Relaxed structures: AgNiSn2

In AgNiSn2, every Ag atom was replaced by Cu, Pt or Au. Each began in the structure of AgNiSn2, and the atoms and the lattice relaxed within its symmetry.

CuNiSn2 (P-3m1), held on the lattice of AgNiSn2, relaxed in PBE (VASP):
{"group": "P-3m1", "cell": {"a": 4.149, "c": 5.485}, "sites": [["Cu", "1b", 0, 0, 0.5], ["Ni", "1a", 0, 0, 0], ["Sn", "2d", "1/3", "2/3", 0.2281]]}
